Relaxed structures: Na2HgSn

Films of Na2HgSn with (110) faces were cut to different thicknesses. Each has the bulk's composition, and bare surfaces. The in-plane lattice was held at the bulk's, and all atoms relaxed.

Na2HgSn (F-43m), relaxed in PBEsol (Quantum ESPRESSO):
{"group": "F-43m", "cell": {"a": 7.199}, "sites": [["Hg", "4d", 0.25, 0.25, 0.75], ["Na", "4b", 0, 0, 0.5], ["Na", "4c", 0.25, 0.25, 0.25], ["Sn", "4a", 0, 0, 0]]}

The (110) surface of Na2HgSn (F-43m), 5.1 Å film, relaxed in PBEsol (Quantum ESPRESSO):
8
Lattice="7.1989 0 0 0 5.0904 0 0 0 15.5471" pbc="T T F"
Na 5.065 0 6.046
Na 0.299 2.545 6.24
Sn 3.432 2.545 6.798
Hg 2.002 0 6.904
Hg 5.602 2.545 8.643
Sn 7.031 0 8.749
Na 3.899 0 9.308
Na 1.465 2.545 9.501

The (110) surface of Na2HgSn (F-43m), 7.6 Å film, relaxed in PBEsol (Quantum ESPRESSO):
12
Lattice="7.1989 0 0 0 5.0904 0 0 0 18.0942" pbc="T T F"
Na 4.487 0 4.908
Na 0.009 2.545 6.411
Sn 3.744 2.545 6.515
Hg 2.1 0 6.892
Sn 0.055 0 9.047
Na 4.139 0 9.047
Na 1.972 2.545 9.047
Hg 5.549 2.545 9.047
Hg 2.1 0 11.202
Sn 3.744 2.545 11.579
Na 0.009 2.545 11.683
Na 4.487 0 13.186
